Relaxed structures: Sb

In pure Sb, every Sb atom was replaced by In or Sn. Each began in the structure of Sb, and the atoms and the lattice relaxed within its symmetry.

In (R-3m), relaxed in PBE+D3(BJ) (VASP) (doubtful: the k-mesh, or the interpolation on it, may be too coarse):
{"group": "R-3m", "cell": {"a": 3.54, "c": 7.324}, "sites": [["In", "3b", 0, 0, 0.5]]}
